Relaxed structures: MgZnSn2O6

Biaxial strain was applied to MgZnSn2O6 in the (0001) plane. Positive strain is tensile. The atoms and the rest of the lattice relaxed, so that the only stress is the imposed one.

MgZnSn2O6 (R3), -2% biaxial strain in the (0001) plane, relaxed in PBEsol (Quantum ESPRESSO):
{"group": "R3", "cell": {"a": 5.186, "c": 14.338}, "sites": [["Mg", "3a", 0, 0, 0.355], ["O", "9b", 0.0301, 0.3634, 0.4192], ["O", "9b", 0.0379, 0.6744, 0.9168], ["Sn", "3a", 0, 0, 0.1479], ["Sn", "3a", 0, 0, 0.8504], ["Zn", "3a", 0, 0, 0.6387]]}

MgZnSn2O6 (R3), -1% biaxial strain in the (0001) plane, relaxed in PBEsol (Quantum ESPRESSO):
{"group": "R3", "cell": {"a": 5.239, "c": 14.214}, "sites": [["Mg", "3a", 0, 0, 0.3562], ["O", "9b", 0.0014, 0.3036, 0.7526], ["O", "9b", 0.0384, 0.6751, 0.9169], ["Sn", "3a", 0, 0, 0.1476], ["Sn", "3a", 0, 0, 0.8506], ["Zn", "3a", 0, 0, 0.637]]}

MgZnSn2O6 (R3), +1% biaxial strain in the (0001) plane, relaxed in PBEsol (Quantum ESPRESSO):
{"group": "R3", "cell": {"a": 5.344, "c": 13.978}, "sites": [["Mg", "3a", 0, 0, 0.6414], ["O", "9b", 0.0094, 0.7057, 0.7496], ["O", "9b", 0.0329, 0.3623, 0.9139], ["Sn", "3a", 0, 0, 0.1491], ["Sn", "3a", 0, 0, 0.8528], ["Zn", "3a", 0, 0, 0.3661]]}

MgZnSn2O6 (R3), +2% biaxial strain in the (0001) plane, relaxed in PBEsol (Quantum ESPRESSO):
{"group": "R3", "cell": {"a": 5.397, "c": 13.87}, "sites": [["Mg", "3a", 0, 0, 0.3598], ["O", "9b", 0.0051, 0.3049, 0.7529], ["O", "9b", 0.039, 0.6763, 0.9171], ["Sn", "3a", 0, 0, 0.147], ["Sn", "3a", 0, 0, 0.851], ["Zn", "3a", 0, 0, 0.6324]]}

MgZnSn2O6 (R3), +2% biaxial strain in the (0001) plane, other dimensions held, relaxed in PBEsol (Quantum ESPRESSO):
{"group": "R3", "cell": {"a": 5.397, "c": 14.093}, "sites": [["Mg", "3a", 0, 0, 0.3593], ["O", "9b", 0.0057, 0.3054, 0.7534], ["O", "9b", 0.0389, 0.6766, 0.9166], ["Sn", "3a", 0, 0, 0.1479], ["Sn", "3a", 0, 0, 0.8501], ["Zn", "3a", 0, 0, 0.6326]]}
